Relaxed structures: KNa2SbCl6

One point defect at a time was put into KNa2SbCl6: Cl vacancy (4-fold site); Cl interstitial; K interstitial. The perfect cell has 30 atoms. Its lattice was held, and the atoms relaxed.

A neutral Cl vacancy (4-fold site) in KNa2SbCl6 (R3), 30-atom cell, spin-polarized, relaxed in PBEsol:
29
Lattice="-3.5755 -6.1929 0 3.5755 -6.1929 0 0 0 19.0525" pbc="T T T"
K 3.46 -6.219 -0.001
Cl -2.152 -8.52 1.212
Cl 1.069 -9.902 1.277
Cl 0.642 -6.375 1.262
Na -0.126 -4.053 2.762
Sb -0.143 -8.189 2.925
Cl 2.184 -8.196 4.166
Cl -1.114 -6.162 4.326
Cl 2.01 -3.731 4.592
Na 3.432 -5.944 5.098
Cl 1.911 -6.695 7.363
Cl -2.583 -4.558 7.392
K 0.421 -4.021 7.532
Na 0.336 -8.38 8.773
Sb -3.288 -6.402 9.092
Cl -1.368 -9.922 10.089
Cl -0.801 -6.182 10.145
Cl -1.126 -2.131 10.451
Na 0.122 -4.152 11.788
K -0.03 -8.295 12.465
Cl 1.158 -5.807 13.848
Cl -2.028 -4.402 13.797
Cl 0.819 -2.325 13.89
Na 3.534 -6.229 15.229
Sb -0.063 -4.174 15.529
Cl -1.335 -6.15 16.882
Cl 2.282 -4.279 16.873
Cl -1.179 -2.096 16.852
Na -0.102 -8.314 18.172

A neutral Cl interstitial in KNa2SbCl6 (R3), 30-atom cell, spin-polarized, relaxed in PBEsol:
31
Lattice="-3.5755 -6.1929 0 3.5755 -6.1929 0 0 0 19.0525" pbc="T T T"
K 3.277 -6.378 0.205
Cl 1.293 -3.005 0.749
Cl 1.17 -9.792 0.813
Cl -0.054 -6.677 1.213
Sb -0.465 -8.861 2.533
Na -0.33 -4.288 2.668
Cl 2.765 -5.095 3.123
Cl 1.457 -8.636 4.058
Cl 1.08 -2.279 4.054
Cl -0.533 -5.78 4.747
Na -3.045 -6.02 5.385
K 0.191 -4.006 6.924
Cl 1.845 -6.49 7.462
Cl 0.79 -10.383 7.558
Cl -2.136 -7.577 7.605
Na 0.156 -8.109 8.952
Sb -3.474 -6.081 9.209
Cl -1.17 -10.147 10.422
Cl 2.422 -8.128 10.536
Cl -1.048 -6.144 10.523
Na 0.048 -4.05 11.809
K -0.012 -8.25 12.614
Cl -2.04 -4.366 13.84
Cl 1.135 -5.764 13.857
Cl 0.822 -2.314 13.915
Na 3.529 -6.234 15.2
Sb -0.069 -4.176 15.538
Cl 2.396 -8.232 16.827
Cl 2.294 -4.405 16.83
Cl -1.397 -6.105 16.884
Na -0.172 -8.335 17.823

A neutral K interstitial in KNa2SbCl6 (R3), 30-atom cell, spin-polarized, relaxed in PBEsol:
31
Lattice="-3.5755 -6.1929 0 3.5755 -6.1929 0 0 0 19.0525" pbc="T T T"
K 0 0 0.158
Cl 1.25 -9.969 1.264
Cl -2.107 -8.484 1.264
Cl 0.857 -6.319 1.264
Na 0 -4.129 2.671
Sb 0 -8.257 3.61
Cl -1.228 -5.995 4.23
Cl 2.23 -4.259 4.23
Cl -1.002 -2.132 4.23
Na 0 0 5.501
K 0 -4.129 6.396
Cl 0.788 -10.543 7.554
Cl -2.373 -7.797 7.554
Cl 1.585 -6.432 7.554
Na 0 -8.257 8.872
Sb 0 0 9.208
Cl -1.061 -10.245 10.519
Cl 2.252 -8.182 10.519
Cl -1.191 -6.344 10.519
Na 0 -4.129 11.49
K 0 -8.257 12.739
Cl 1.323 -5.649 13.634
Cl -1.978 -4.514 13.634
Cl 0.655 -2.223 13.634
Sb 0 -4.129 15.206
Na 0 0 15.257
Cl -1.194 -10.305 16.671
Cl 2.371 -8.268 16.671
Cl -1.177 -6.199 16.671
Na 0 -8.257 18.594
K 0 -4.129 18.58
